Crystal record: Mg2InAlO5 (P63/mmc)

Mg2InAlO5 was built from Zn2InAlO5 (P63mc; itself made from Zn2In2O5 by substitution) by replacing Zn by Mg.

Our DFT code relaxed the cell in r2SCAN, with our DFT code's soft PAW datasets, plane waves to 500 eV, Gaussian smearing of 0.1 eV. A copy was also relaxed with PBEsol (our DFT code) and the machine-learned potential MACE-MPA-0.

Computing times, on virtual CPUs of a shared Intel Xeon (Granite Rapids) server
Method | k-points | One run
r2SCAN (our DFT code) | 10×10×1 | 72 s on 1 CPU
r2SCAN (VASP) | 10×10×1 | not given
PBEsol (our DFT code) | 10×10×1 | 64 s on 1 CPU
r2SCAN+D4 (our DFT code) | 10×10×1 | 29 s on 1 CPU
MACE-MPA-0 | n/a | under 1 s on 1 CPU
One run is the wall time to compute the 18-atom cell from scratch, at fixed geometry with those k-points, plus any analysis of its bands, orbitals and charges, which differs between methods.

The crystal is hexagonal, P63/mmc (No. 194), with a = 3.282 Å, c = 21.838 Å. Its sites are O 4f (2/3, 1/3, 0.1657), 4f (1/3, 2/3, 0.0505), 2c (1/3, 2/3, 1/4); Al 2d (2/3, 1/3, 1/4); Mg 4f (1/3, 2/3, 0.1405); In 2a (0, 0, 0). Mg has 5 O at 1.97 to 2.39 Å; Al has 5 O at 1.84 to 1.89 Å; In has 6 O at 2.19 Å.

Property | r2SCAN | PBEsol | MACE-MPA-0
Band gap (eV) | 3.27 | 2.56 | n/a
Formation energy (eV/atom) | −2.721 | −2.512 | −2.609
Volume per atom (Å³) | 11.32 | 11.38 | 11.72
Bulk modulus (GPa) | n/a | n/a | 144
Harmonic-mean electron mass (m_e) | 0.349 | 0.317 | n/a

In r2SCAN the gap is nearly direct; the valence edge is mainly O p; the conduction edge is mainly In s and O s.

At 0 K, MACE-MPA-0 finds no imaginary vibration in a supercell of 72 atoms.